Relaxed structures from a DFT study of Mg on Ce's site in CeO2 (Fm-3m)

They can include metastable forms and reference structures, such as a clean host or a free molecule. Learned potentials proposed many of the starting structures, and made any amorphous part.

A periodic cell (Ce38MgO78), relaxed in r2SCAN:
117
Lattice="-8.1565 5.4377 8.1565 -8.1565 -8.1565 5.4377 8.1565 5.4377 8.1565" pbc="T T T"
O -1.371 -1.402 1.351
Ce -2.687 -0.002 2.681
O 1.355 1.339 3.792
O -4.044 -4.055 4.054
O -4.068 -1.36 4.067
O -1.333 -1.349 4.068
O -4.074 1.355 4.07
O -1.358 1.366 4.137
Ce -5.346 -5.348 5.382
Ce -2.691 -2.698 5.429
Ce -5.431 -0.009 5.422
Ce 0 -0.012 5.423
Ce 2.726 2.712 5.405
Ce -2.73 2.697 5.45
O -7.033 -6.99 5.565
O 1.357 1.351 6.684
O -6.771 -4.21 6.808
O -4.045 -4.054 6.777
O -6.792 -1.424 6.791
O -4.077 -1.356 6.794
O -1.352 -1.357 6.772
O -6.801 1.321 6.797
O -4.088 1.36 6.791
O -1.361 1.351 6.819
O -6.801 4.043 6.805
O -4.079 4.076 6.807
O -1.369 4.077 6.796
O 1.355 4.063 6.791
O 4.064 4.06 6.772
Ce -0.007 2.72 8.138
Ce 2.715 5.425 8.142
Ce -8.263 -5.399 8.168
Ce -5.436 -2.735 8.163
Ce -8.155 -0.014 8.152
Ce -2.736 -0.008 8.151
Ce -5.476 2.727 8.157
Mg -8.244 4.973 8.165
O -9.54 -4.085 9.506
O -6.825 -4.08 9.53
O -4.094 -4.109 9.494
O -9.514 -1.375 9.512
O -6.793 -1.366 9.509
O -4.079 -1.374 9.513
O -1.354 -1.358 9.477
O -9.516 1.331 9.508
O -6.806 1.363 9.509
O -4.088 1.353 9.514
O -1.377 1.357 9.526
O 1.341 1.361 9.455
O -4.066 4.067 9.518
O -1.361 4.078 9.506
O 1.348 4.074 9.509
O 4.067 4.068 9.497
O -6.805 4.105 9.57
Ce 2.72 2.734 10.846
Ce -8.156 -2.72 10.882
Ce -2.688 -2.719 10.908
Ce -10.859 -0.007 10.852
Ce -5.429 -0.008 10.875
Ce -0.066 0.009 10.87
Ce -8.153 2.727 10.857
Ce -2.714 2.7 10.876
Ce -5.392 5.327 10.898
Ce -0.009 5.437 10.876
O -12.22 -1.353 12.225
O -9.515 -1.364 12.233
O -6.808 -1.368 12.229
O -4.098 -1.384 12.238
O -1.416 -1.304 12.162
O -6.781 1.344 12.237
O -4.06 1.333 12.236
O -9.504 1.36 12.233
O -1.339 1.38 12.237
O 1.382 1.375 12.208
O -4.068 4.046 12.229
O -1.35 4.077 12.234
O 1.362 4.081 12.225
O -4.074 6.758 12.25
O -1.364 6.798 12.227
O 1.363 6.788 12.23
O -6.77 4.059 12.293
Ce -10.885 -2.718 13.59
Ce -2.679 -0.058 13.587
Ce -8.161 0.002 13.589
Ce -5.429 2.68 13.613
Ce 0.011 2.71 13.584
Ce -2.708 5.435 13.604
Ce -0.003 8.166 13.612
O -9.577 -1.361 14.95
O -6.823 -1.366 14.948
O -4.088 -1.383 14.94
O -1.356 1.386 14.947
O -1.355 4.077 14.948
O -4.088 6.785 14.949
O -12.369 -1.348 14.969
O -1.368 -1.32 15.049
O -6.793 1.349 14.954
O -4.074 1.339 14.965
O -9.502 1.357 14.958
O -6.798 4.07 15.011
O -4.08 4.067 14.951
O -1.36 6.781 14.952
O -1.365 9.492 14.956
Ce -10.883 -0.004 16.32
Ce -5.437 -0.024 16.309
Ce -8.156 2.712 16.328
Ce -2.736 2.722 16.305
Ce -5.439 5.429 16.32
Ce -2.716 8.16 16.301
O -4.091 1.344 17.688
O -9.52 1.358 17.671
O -6.793 1.352 17.669
O -4.077 4.059 17.659
O -4.091 6.778 17.668
O -6.792 4.074 17.784
Ce -5.429 2.65 19.036
O -6.793 4.09 20.454

A periodic cell (Ce38MgO78, charge +2), relaxed in r2SCAN:
117
Lattice="-8.1565 5.4377 8.1565 -8.1565 -8.1565 5.4377 8.1565 5.4377 8.1565" pbc="T T T"
O -1.391 -1.407 1.364
Ce -2.701 -0.026 2.694
O 1.36 1.352 3.831
O -4.037 -4.047 4.084
O -4.061 -1.357 4.059
O -1.333 -1.344 4.076
O -4.075 1.344 4.072
O -1.362 1.371 4.09
O -7.053 -7.003 4.759
Ce -5.306 -5.298 5.436
Ce -2.676 -2.686 5.439
Ce -5.433 -0.008 5.426
Ce 0.002 -0.007 5.431
Ce -2.723 2.69 5.448
Ce 2.724 2.714 5.416
O -7.056 -7.007 6.106
O 1.359 1.35 6.693
O -6.771 -4.181 6.804
O -4.039 -4.045 6.796
O -6.796 -1.403 6.794
O -1.345 -1.358 6.787
O -4.077 -1.349 6.793
O -6.802 1.359 6.799
O -4.091 1.363 6.794
O -1.361 1.352 6.796
O -6.793 4.103 6.796
O -4.07 4.076 6.802
O -1.368 4.085 6.799
O 1.356 4.07 6.792
O 4.059 4.063 6.779
Ce -2.746 -0.001 8.146
Ce -0.008 2.735 8.127
Ce 2.718 5.423 8.145
Ce -8.238 -5.383 8.197
Ce -5.435 -2.708 8.179
Ce -8.157 -0.007 8.159
Ce -5.47 2.734 8.162
Ce -2.734 5.436 8.159
O -9.528 -4.08 9.512
O -6.819 -4.07 9.529
O -4.079 -4.099 9.511
O -9.518 -1.367 9.517
O -6.796 -1.353 9.515
O -4.086 -1.372 9.515
O -1.373 -1.345 9.5
O -9.529 1.331 9.519
O -6.811 1.379 9.518
O -4.094 1.362 9.517
O -1.379 1.365 9.514
O 1.328 1.358 9.452
O -6.794 4.117 9.549
O -4.07 4.08 9.524
O -1.369 4.084 9.505
O 1.351 4.072 9.51
O 4.057 4.056 9.504
Ce -0.084 0.051 10.823
Ce 2.716 2.722 10.846
Ce -8.161 -2.71 10.886
Ce -2.702 -2.74 10.898
Ce -10.871 -0.006 10.855
Ce -5.432 0.003 10.88
Ce -8.16 2.72 10.864
Ce -2.721 2.713 10.876
Ce -5.388 5.339 10.928
Ce -0.006 5.427 10.874
O -9.569 -1.357 12.239
O -6.809 -1.365 12.235
O -4.05 -1.376 12.233
O -12.364 -1.344 12.225
O -1.308 -1.345 12.214
O 1.388 1.247 12.201
O -6.784 1.349 12.241
O -4.062 1.338 12.242
O -9.499 1.367 12.232
O -1.346 1.371 12.227
O 1.366 4.022 12.228
O -4.07 4.05 12.236
O -1.348 4.075 12.238
O -1.355 6.805 12.239
O 1.361 6.762 12.233
O -6.772 4.064 12.298
O -4.067 6.762 12.251
Ce -8.16 0.006 13.596
Ce -2.687 -0.033 13.589
Ce -5.431 2.678 13.623
Ce 0.007 2.711 13.589
Ce -2.706 5.43 13.611
Ce -0.007 8.155 13.614
O -6.807 -1.371 14.948
O -4.05 -1.384 14.945
O -1.35 4.063 14.947
O -9.571 -1.363 14.956
O -1.3 -1.353 14.963
O -12.364 -1.34 14.966
O -6.796 1.348 14.959
O -4.069 1.334 14.96
O -9.497 1.36 14.969
O -1.351 1.366 14.951
O -4.08 4.068 14.954
O -4.092 6.781 14.964
O -1.361 6.774 14.958
O -1.388 9.478 14.954
O -6.798 4.07 15.059
Ce -10.868 -0.007 16.332
Ce -5.434 -0.039 16.302
Ce -8.16 2.704 16.337
Ce -2.726 2.724 16.301
Ce -5.435 5.429 16.322
Ce -2.73 8.14 16.306
Mg -0.259 10.488 16.322
O -6.783 1.332 17.663
O -4.082 1.334 17.681
O -9.514 1.362 17.678
O -4.076 4.042 17.655
O -4.103 6.765 17.684
O -6.805 4.063 17.921
Ce -5.392 2.615 18.995

A periodic cell (Ce38MgO78, charge +4, atomic moments summing to 1.8 μB), relaxed in r2SCAN:
117
Lattice="-8.1565 5.4377 8.1565 -8.1565 -8.1565 5.4377 8.1565 5.4377 8.1565" pbc="T T T"
O -1.469 -1.462 1.402
Ce -2.736 -0.04 2.688
O 1.384 1.381 3.819
O -1.352 1.386 3.971
O -3.991 -3.995 4.074
O -4.05 -1.332 4.056
O -1.32 -1.327 4.103
O -4.076 1.357 4.079
Ce -5.19 -5.185 5.437
Ce -5.423 -0.002 5.422
Ce 0.019 0.016 5.401
Ce -2.706 2.699 5.423
Ce 2.723 2.731 5.412
Ce -2.632 -2.642 5.458
O -6.89 -6.982 6.053
O -1.345 1.361 6.736
O 1.363 1.358 6.679
O -6.736 -4.177 6.796
O -3.985 -3.992 6.815
O -6.782 -1.392 6.792
O -4.054 -1.321 6.797
O -1.318 -1.337 6.84
O -6.777 1.391 6.799
O -4.061 1.371 6.801
O -4.094 4.085 6.781
O -1.383 4.099 6.792
O 1.341 4.083 6.783
O 4.027 4.081 6.782
O -6.9 4.178 7.03
Ce -0.007 2.748 8.108
Ce -8.2 -5.345 8.19
Ce -5.418 -2.675 8.191
Ce -8.142 -0.008 8.157
Ce -2.719 0.001 8.154
Ce -5.396 2.683 8.156
O -6.917 4.214 9.281
O 1.333 1.368 9.449
O -9.503 -4.075 9.503
O -4.067 -4.092 9.521
O -6.811 -4.047 9.513
O -9.505 -1.367 9.511
O -4.074 -1.371 9.518
O -6.783 -1.321 9.519
O -9.506 1.311 9.519
O -6.778 1.429 9.536
O -4.059 1.357 9.516
O -1.35 1.372 9.493
O -4.101 4.086 9.53
O -1.387 4.095 9.497
O 1.331 4.084 9.502
O 4.021 4.073 9.5
O -1.354 -1.336 9.613
Ce -10.846 0 10.847
Ce -0.046 0.09 10.817
Ce 2.714 2.744 10.832
Ce -2.731 -2.764 10.909
Ce -8.156 -2.695 10.889
Ce -5.428 0.015 10.89
Ce -8.192 2.699 10.862
Ce -2.706 2.724 10.872
Ce -5.332 5.391 10.933
Ce 0.001 5.432 10.872
O -12.338 -1.307 12.218
O -9.556 -1.344 12.244
O -6.797 -1.347 12.24
O -4.028 -1.347 12.231
O 1.419 1.246 12.196
O -1.344 1.347 12.206
O -9.48 1.388 12.232
O -4.07 1.371 12.24
O 1.372 4.022 12.227
O -6.76 4.087 12.166
O -4.059 4.077 12.233
O -1.338 4.062 12.233
O -4.06 6.766 12.239
O 1.353 6.771 12.237
O -6.789 1.366 12.271
O -1.352 6.806 12.254
O -1.224 -1.441 12.422
O -15.052 -1.535 12.925
Ce -10.876 -2.709 13.592
Ce -5.451 -2.714 13.583
Ce -8.15 0.021 13.615
Ce -2.737 0.014 13.59
Ce -5.435 2.702 13.617
Ce 0.018 2.716 13.583
Ce -2.698 5.422 13.612
Ce -0.041 8.128 13.627
O -1.214 -1.45 14.745
O -1.342 1.338 14.95
O -4.071 1.355 14.95
O -1.331 4.043 14.94
O -1.458 9.419 14.938
O -9.558 -1.353 14.962
O -6.793 -1.354 14.956
O -4.031 -1.358 14.958
O -12.335 -1.303 14.965
O -9.467 1.383 14.979
O -6.784 1.369 15.024
O -6.79 4.084 15.002
O -4.071 4.079 14.953
O -1.349 6.743 14.964
O -4.092 6.788 14.951
Ce -10.836 0.009 16.343
Ce -5.436 -0.026 16.323
Ce -2.711 2.732 16.291
Ce -5.431 5.44 16.303
Ce -2.76 8.117 16.306
Mg -0.418 10.479 16.33
Ce -8.144 2.714 16.366
O -9.499 1.365 17.68
O -4.063 1.356 17.671
O -4.065 4.044 17.657
O -4.1 6.766 17.677
O -6.766 1.347 17.795
O -6.779 4.085 17.9
Ce -5.335 2.665 18.981

A periodic cell (Ce38MgO78, charge -1, atomic moments summing to 0.9 μB), relaxed in r2SCAN:
117
Lattice="-8.1565 5.4377 8.1565 -8.1565 -8.1565 5.4377 8.1565 5.4377 8.1565" pbc="T T T"
O -1.379 -1.382 1.365
Ce -2.68 -0.009 2.682
O -4.079 -4.087 4.075
O -4.071 -1.369 4.075
O -1.348 -1.351 4.082
O -4.073 1.359 4.078
O -1.357 1.357 4.09
O 1.363 1.364 4.077
Ce -5.449 -5.46 5.402
Ce -2.72 -2.719 5.435
Ce -5.43 0.002 5.434
Ce 0.004 -0.001 5.447
Ce -2.728 2.715 5.443
Ce 2.723 2.72 5.44
O -6.779 -6.817 6.825
O -6.791 -4.125 6.805
O -4.075 -4.074 6.796
O -6.795 -1.383 6.798
O -4.076 -1.357 6.797
O -1.359 -1.357 6.798
O -6.797 1.346 6.798
O -4.085 1.371 6.796
O -1.36 1.36 6.807
O 1.359 1.36 6.803
O -6.802 4.063 6.789
O -4.079 4.087 6.811
O -1.362 4.081 6.806
O 1.355 4.078 6.802
O 4.07 4.082 6.797
Ce -5.473 2.763 8.143
Ce -8.194 -5.46 8.151
Ce -5.434 -2.728 8.161
Ce -8.15 0.004 8.157
Ce -2.725 0.003 8.167
Ce 0 2.713 8.17
Ce -2.718 5.439 8.166
O -9.526 -4.085 9.523
O -6.802 -4.069 9.523
O -4.081 -4.086 9.512
O -9.515 -1.366 9.518
O -4.079 -1.356 9.517
O -1.355 -1.36 9.512
O -6.795 -1.341 9.517
O -9.508 1.349 9.509
O -6.799 1.41 9.515
O -4.08 1.364 9.517
O -1.364 1.356 9.53
O 1.365 1.361 9.52
O -4.076 4.077 9.525
O -1.357 4.079 9.522
O 1.357 4.081 9.521
O 4.071 4.083 9.509
O -6.81 4.169 9.507
Ce -8.171 2.764 10.843
Ce -8.153 -2.72 10.876
Ce -2.691 -2.72 10.905
Ce -10.872 0.003 10.868
Ce -5.43 0.013 10.874
Ce -0.004 -0.039 10.92
Ce -2.716 2.711 10.878
Ce 2.724 2.719 10.872
Ce -5.438 5.41 10.882
Ce 0.001 5.445 10.885
O -12.232 -1.362 12.24
O -9.514 -1.358 12.236
O -6.801 -1.357 12.234
O -4.085 -1.36 12.238
O -1.37 -1.367 12.227
O -9.518 1.369 12.227
O -6.79 1.359 12.234
O -4.067 1.352 12.236
O -1.347 1.357 12.249
O 1.363 1.36 12.24
O -6.792 4.075 12.246
O -4.071 4.066 12.243
O -1.351 4.075 12.243
O 1.363 4.08 12.237
O -4.074 6.791 12.241
O -1.36 6.797 12.235
O 1.368 6.795 12.235
Mg -0.113 -2.788 13.445
Ce -5.431 -2.717 13.592
Ce -8.153 0.009 13.586
Ce -2.678 -0.04 13.592
Ce -5.433 2.706 13.6
Ce 0.005 2.711 13.602
Ce -2.713 5.442 13.601
Ce 0 8.187 13.621
O -9.513 1.361 14.945
O -1.364 9.512 14.945
O -12.244 -1.355 14.959
O -9.516 -1.358 14.953
O -6.789 -1.357 14.953
O -4.056 -1.363 14.952
O -1.314 -1.369 14.952
O -6.796 1.359 14.951
O -4.077 1.357 14.964
O -1.36 1.361 14.964
O -6.794 4.079 14.966
O -4.077 4.077 14.961
O -1.356 4.077 14.958
O -4.076 6.797 14.951
O -1.352 6.791 14.957
Ce -10.876 0.001 16.316
Ce -5.428 0 16.32
Ce -8.155 2.72 16.32
Ce -2.73 2.716 16.32
Ce -5.433 5.441 16.327
Ce -2.689 8.188 16.307
O -9.516 1.363 17.662
O -6.8 1.364 17.667
O -4.086 1.356 17.687
O -6.8 4.077 17.699
O -4.079 4.084 17.677
O -4.074 6.799 17.678
Ce -5.478 2.713 19.074
O -6.808 4.063 20.441

A periodic cell (Ce38MgO78, charge +1, atomic moments summing to 0.9 μB), relaxed in r2SCAN:
117
Lattice="-8.1565 5.4377 8.1565 -8.1565 -8.1565 5.4377 8.1565 5.4377 8.1565" pbc="T T T"
O -1.392 -1.429 1.371
Ce -2.682 -0.001 2.682
O 1.363 1.351 3.815
O -4.022 -4.031 4.073
O -4.056 -1.345 4.063
O -1.321 -1.335 4.072
O -4.069 1.36 4.069
O -1.357 1.375 4.119
Ce -5.283 -5.275 5.42
Ce -2.666 -2.67 5.432
Ce -5.426 -0.001 5.422
Ce 0.01 0.001 5.428
Ce -2.722 2.701 5.45
Ce 2.73 2.723 5.411
O -7.095 -7.051 5.672
O 1.363 1.359 6.688
O -6.757 -4.212 6.802
O -4.021 -4.025 6.794
O -6.787 -1.418 6.793
O -4.071 -1.337 6.794
O -1.341 -1.346 6.771
O -6.797 1.34 6.8
O -4.087 1.375 6.791
O -1.357 1.362 6.809
O -6.807 4.077 6.802
O -4.079 4.09 6.802
O -1.37 4.091 6.799
O 1.355 4.074 6.79
O 4.061 4.067 6.775
O -9.453 -6.778 6.85
Ce -2.74 0.006 8.144
Ce -0.004 2.738 8.131
Ce -8.253 -5.389 8.187
Ce -5.43 -2.71 8.179
Ce -8.152 -0.005 8.155
Ce -5.473 2.741 8.157
Mg -8.31 4.902 8.192
O 1.33 1.365 9.449
O -9.533 -4.079 9.51
O -6.819 -4.063 9.529
O -4.083 -4.096 9.503
O -9.511 -1.371 9.514
O -4.077 -1.362 9.516
O -6.788 -1.348 9.514
O -1.353 -1.34 9.464
O -9.518 1.323 9.514
O -6.804 1.39 9.514
O -4.089 1.369 9.513
O -1.38 1.37 9.519
O -4.069 4.085 9.522
O -1.365 4.091 9.505
O 1.348 4.08 9.509
O 4.059 4.069 9.499
O -6.812 4.148 9.56
Ce -0.089 0.041 10.83
Ce 2.721 2.74 10.846
Ce -8.156 -2.708 10.884
Ce -2.686 -2.712 10.909
Ce -10.857 -0.004 10.852
Ce -5.424 0.007 10.88
Ce -8.149 2.725 10.87
Ce -2.715 2.716 10.876
Ce -5.384 5.338 10.925
Ce -0.005 5.44 10.875
O -1.384 -1.292 12.144
O -9.537 -1.354 12.237
O -6.809 -1.359 12.232
O -4.083 -1.376 12.24
O -12.278 -1.332 12.22
O -4.05 1.34 12.237
O 1.401 1.333 12.199
O -9.49 1.372 12.236
O -6.773 1.352 12.241
O -1.33 1.391 12.229
O -4.062 4.054 12.234
O -1.343 4.086 12.235
O 1.369 4.065 12.226
O -1.355 6.809 12.233
O 1.368 6.784 12.231
O -6.761 4.064 12.303
O -4.063 6.767 12.253
Ce -10.889 -2.708 13.592
Ce -5.436 -2.726 13.579
Ce -2.665 -0.051 13.58
Ce -8.156 0.011 13.594
Ce -5.42 2.682 13.622
Ce 0.017 2.715 13.583
Ce -2.699 5.439 13.61
Ce 0.002 8.167 13.615
O -6.81 -1.362 14.948
O -4.054 -1.379 14.941
O -1.345 1.38 14.947
O -1.345 4.073 14.946
O -9.578 -1.353 14.954
O -12.384 -1.327 14.967
O -4.062 1.341 14.963
O -9.488 1.369 14.967
O -6.785 1.354 14.955
O -6.791 4.076 15.043
O -4.073 4.073 14.953
O -4.088 6.787 14.959
O -1.356 6.779 14.956
O -1.381 9.483 14.963
Ce -10.866 0.005 16.335
Ce -5.427 -0.027 16.301
Ce -8.153 2.714 16.331
Ce -2.724 2.727 16.299
Ce -5.434 5.434 16.324
Ce -2.73 8.148 16.304
O -4.084 1.346 17.686
O -9.509 1.369 17.679
O -6.778 1.351 17.663
O -4.074 4.05 17.654
O -4.098 6.774 17.68
O -6.791 4.076 17.865
Ce -5.407 2.629 19.004
O -6.819 4.085 20.69

A periodic cell (Ce38MgO78, charge +3, atomic moments summing to 0.9 μB), relaxed in r2SCAN:
117
Lattice="-8.1565 5.4377 8.1565 -8.1565 -8.1565 5.4377 8.1565 5.4377 8.1565" pbc="T T T"
O -1.427 -1.423 1.373
Ce -2.702 -0.005 2.693
O 1.363 1.371 3.824
O -4.008 -4.004 4.068
O -4.058 -1.331 4.056
O -1.322 -1.319 4.076
O -4.075 1.365 4.069
O -1.358 1.391 4.087
O -7.001 -6.979 4.741
Ce -5.233 -5.225 5.429
Ce -2.653 -2.647 5.434
Ce -5.428 0.011 5.426
Ce 0.009 0.014 5.428
Ce -2.724 2.709 5.445
Ce 2.725 2.733 5.406
O -6.997 -6.97 6.061
O 1.362 1.368 6.686
O -6.747 -4.179 6.798
O -4.006 -4 6.798
O -6.79 -1.39 6.79
O -4.072 -1.319 6.789
O -1.337 -1.334 6.785
O -6.802 1.387 6.796
O -4.093 1.392 6.793
O -1.36 1.373 6.791
O -6.821 4.143 6.79
O -4.08 4.105 6.797
O -1.371 4.105 6.793
O 1.351 4.088 6.787
O 4.053 4.08 6.774
Ce -2.747 0.026 8.142
Ce -0.011 2.749 8.123
Ce -8.24 -5.375 8.191
Ce -5.432 -2.686 8.18
Ce -8.154 0.007 8.15
Ce -5.482 2.771 8.155
O 1.328 1.371 9.446
O -9.525 -4.067 9.504
O -4.078 -4.083 9.504
O -6.817 -4.049 9.523
O -9.513 -1.359 9.509
O -4.084 -1.351 9.514
O -6.793 -1.326 9.512
O -1.371 -1.329 9.49
O -9.522 1.332 9.508
O -6.805 1.415 9.514
O -4.096 1.386 9.513
O -1.379 1.384 9.51
O -4.087 4.105 9.518
O -1.378 4.101 9.501
O 1.342 4.088 9.507
O 4.039 4.073 9.494
O -6.845 4.175 9.53
Ce -10.858 0.008 10.843
Ce -0.088 0.06 10.812
Ce 2.716 2.741 10.836
Ce -8.159 -2.694 10.878
Ce -2.7 -2.722 10.894
Ce -5.427 0.026 10.878
Ce -8.162 2.741 10.859
Ce -2.72 2.726 10.87
Ce -5.387 5.36 10.921
Ce -0.005 5.442 10.87
O -4.048 -1.36 12.23
O -1.298 -1.369 12.211
O -12.347 -1.306 12.216
O -9.562 -1.338 12.233
O -6.801 -1.345 12.229
O 1.407 1.247 12.196
O -9.484 1.388 12.228
O -6.779 1.368 12.236
O -4.052 1.353 12.237
O -1.339 1.37 12.22
O 1.369 4.029 12.224
O -4.064 4.067 12.227
O -1.343 4.081 12.231
O -4.065 6.777 12.247
O -1.356 6.817 12.233
O 1.362 6.774 12.231
O -6.76 4.083 12.287
Ce -10.889 -2.699 13.592
Ce -5.442 -2.713 13.579
Ce -8.155 0.022 13.591
Ce -2.673 -0.04 13.584
Ce -5.422 2.694 13.616
Ce 0.014 2.715 13.582
Ce -2.701 5.439 13.602
Ce -0.008 8.174 13.613
O -6.805 -1.354 14.946
O -4.044 -1.369 14.941
O -1.283 -1.396 14.944
O -1.341 1.358 14.942
O -4.073 4.08 14.945
O -1.345 4.063 14.94
O -12.35 -1.301 14.962
O -9.564 -1.344 14.953
O -4.061 1.345 14.953
O -9.482 1.379 14.965
O -6.783 1.363 14.954
O -4.093 6.795 14.955
O -1.358 6.777 14.951
O -1.409 9.475 14.955
O -6.792 4.084 15.051
Ce -10.858 0.008 16.332
Ce -5.432 -0.023 16.297
Ce -8.153 2.72 16.331
Ce -2.722 2.732 16.293
Ce -5.434 5.444 16.315
Ce -2.739 8.143 16.3
Mg -0.338 10.518 16.349
O -4.074 4.057 17.646
O -6.777 1.346 17.657
O -9.506 1.379 17.679
O -4.076 1.352 17.674
O -4.101 6.779 17.676
O -6.803 4.079 17.909
Ce -5.388 2.636 18.984

A periodic cell (Ce38MgO78, charge +3, atomic moments summing to 0.9 μB), relaxed in r2SCAN:
117
Lattice="-8.1565 5.4377 8.1565 -8.1565 -8.1565 5.4377 8.1565 5.4377 8.1565" pbc="T T T"
O -1.441 -1.447 1.39
Ce -2.729 -0.036 2.679
O 1.361 1.384 3.816
O -4.058 -1.329 4.048
O -1.364 1.394 3.971
O -4.006 -3.99 4.072
O -1.332 -1.312 4.097
O -4.079 1.359 4.07
Ce -5.211 -5.2 5.431
Ce -2.648 -2.639 5.448
Ce -5.43 0.015 5.423
Ce 0.005 0.022 5.419
Ce -2.727 2.707 5.423
Ce 2.721 2.73 5.407
O -6.888 -7.028 6.054
O -1.362 1.375 6.741
O 1.355 1.369 6.68
O -6.749 -4.176 6.792
O -4.004 -3.987 6.806
O -6.792 -1.392 6.786
O -4.068 -1.309 6.79
O -1.338 -1.328 6.83
O -6.8 1.383 6.793
O -4.087 1.394 6.794
O -6.846 4.136 6.808
O -4.088 4.105 6.786
O -1.383 4.106 6.787
O 1.343 4.091 6.781
O 4.037 4.085 6.776
Ce -0.014 2.759 8.108
Ce -8.211 -5.339 8.187
Ce -5.427 -2.673 8.185
Ce -8.156 0.006 8.151
Ce -2.747 0.026 8.152
Ce -5.479 2.759 8.153
O 1.322 1.377 9.447
O -9.517 -4.065 9.501
O -4.076 -4.082 9.517
O -6.819 -4.046 9.512
O -9.517 -1.36 9.508
O -4.084 -1.356 9.511
O -6.792 -1.325 9.511
O -9.525 1.322 9.513
O -6.807 1.411 9.515
O -4.089 1.384 9.513
O -1.371 1.388 9.489
O -4.092 4.108 9.513
O -1.382 4.104 9.493
O 1.337 4.092 9.498
O 4.032 4.079 9.493
O -6.855 4.161 9.531
O -1.373 -1.322 9.605
Ce -10.858 0.009 10.843
Ce -0.058 0.096 10.813
Ce 2.713 2.751 10.831
Ce -2.722 -2.753 10.913
Ce -8.164 -2.689 10.88
Ce -5.436 0.029 10.873
Ce -8.168 2.73 10.868
Ce -2.724 2.736 10.862
Ce -5.382 5.362 10.929
Ce -0.008 5.443 10.866
O -12.349 -1.297 12.217
O -9.563 -1.336 12.232
O -6.801 -1.342 12.229
O -4.03 -1.347 12.223
O 1.406 1.248 12.194
O -9.491 1.393 12.236
O -6.786 1.374 12.24
O -4.07 1.368 12.238
O -1.351 1.365 12.203
O 1.365 4.028 12.222
O -4.068 4.071 12.224
O -1.346 4.079 12.229
O -4.07 6.777 12.249
O -1.357 6.817 12.232
O 1.356 6.777 12.227
O -6.77 4.096 12.292
O -1.226 -1.413 12.404
O -15.042 -1.598 12.914
Ce -10.891 -2.699 13.587
Ce -5.451 -2.71 13.575
Ce -8.158 0.029 13.597
Ce -2.735 0.021 13.58
Ce -5.443 2.708 13.621
Ce 0.007 2.727 13.581
Ce -2.707 5.439 13.603
Ce -0.017 8.161 13.611
O -1.209 -1.442 14.736
O -6.8 -1.351 14.944
O -4.03 -1.356 14.945
O -1.354 1.349 14.946
O -4.08 4.088 14.947
O -1.347 4.054 14.936
O -12.354 -1.292 14.963
O -9.569 -1.342 14.952
O -9.483 1.387 14.976
O -6.795 1.371 14.964
O -4.075 1.36 14.951
O -4.097 6.797 14.958
O -1.361 6.762 14.953
O -1.429 9.446 14.95
O -6.8 4.091 15.058
Ce -10.855 0.009 16.338
Ce -5.44 -0.021 16.302
Ce -2.724 2.74 16.295
Ce -5.435 5.445 16.312
Ce -2.745 8.13 16.301
Mg -0.298 10.418 16.339
Ce -8.156 2.723 16.351
O -4.075 4.056 17.645
O -4.077 1.35 17.669
O -9.514 1.382 17.683
O -6.779 1.351 17.668
O -4.108 6.78 17.68
O -6.8 4.09 17.923
Ce -5.383 2.636 18.982
